Relaxed structures: LuInGa2O6

Biaxial strain was applied to LuInGa2O6 in the (0001) plane. Positive strain is tensile. The atoms and the rest of the lattice relaxed, so that the only stress is the imposed one.

LuInGa2O6 (R3), -1.6% biaxial strain in the (0001) plane, relaxed in PBEsol (VASP):
{"group": "R3", "cell": {"a": 5.163, "c": 14.411}, "sites": [["Ga", "3a", 0, 0, 0.3496], ["Ga", "3a", 0, 0, 0.652], ["In", "3a", 0, 0, 0.8618], ["Lu", "3a", 0, 0, 0.1397], ["O", "9b", 0.0206, 0.6395, 0.9211], ["O", "9b", 0.0479, 0.3543, 0.4112]]}

LuInGa2O6 (R3), -0.8% biaxial strain in the (0001) plane, relaxed in PBEsol (VASP):
{"group": "R3", "cell": {"a": 5.205, "c": 14.308}, "sites": [["Ga", "3a", 0, 0, 0.3486], ["Ga", "3a", 0, 0, 0.6496], ["In", "3a", 0, 0, 0.1379], ["Lu", "3a", 0, 0, 0.8606], ["O", "9b", 0.0214, 0.3814, 0.922], ["O", "9b", 0.0476, 0.6932, 0.4124]]}

LuInGa2O6 (R3), +0.8% biaxial strain in the (0001) plane, relaxed in PBEsol (VASP):
{"group": "R3", "cell": {"a": 5.289, "c": 14.107}, "sites": [["Ga", "3a", 0, 0, 0.3499], ["Ga", "3a", 0, 0, 0.648], ["In", "3a", 0, 0, 0.1373], ["Lu", "3a", 0, 0, 0.8613], ["O", "9b", 0.0222, 0.3814, 0.9219], ["O", "9b", 0.0473, 0.6918, 0.4126]]}

LuInGa2O6 (R3), +1.6% biaxial strain in the (0001) plane, relaxed in PBEsol (VASP):
{"group": "R3", "cell": {"a": 5.331, "c": 14.01}, "sites": [["Ga", "3a", 0, 0, 0.3529], ["Ga", "3a", 0, 0, 0.6496], ["In", "3a", 0, 0, 0.863], ["Lu", "3a", 0, 0, 0.1383], ["O", "9b", 0.0226, 0.6422, 0.9206], ["O", "9b", 0.0481, 0.3558, 0.4115]]}

LuInGa2O6 (R3), +1.6% biaxial strain in the (0001) plane, other dimensions held, relaxed in PBEsol (VASP):
{"group": "R3", "cell": {"a": 5.331, "c": 14.206}, "sites": [["Ga", "3a", 0, 0, 0.3522], ["Ga", "3a", 0, 0, 0.6503], ["In", "3a", 0, 0, 0.8625], ["Lu", "3a", 0, 0, 0.1392], ["O", "9b", 0.0223, 0.642, 0.9208], ["O", "9b", 0.0474, 0.3557, 0.4112]]}
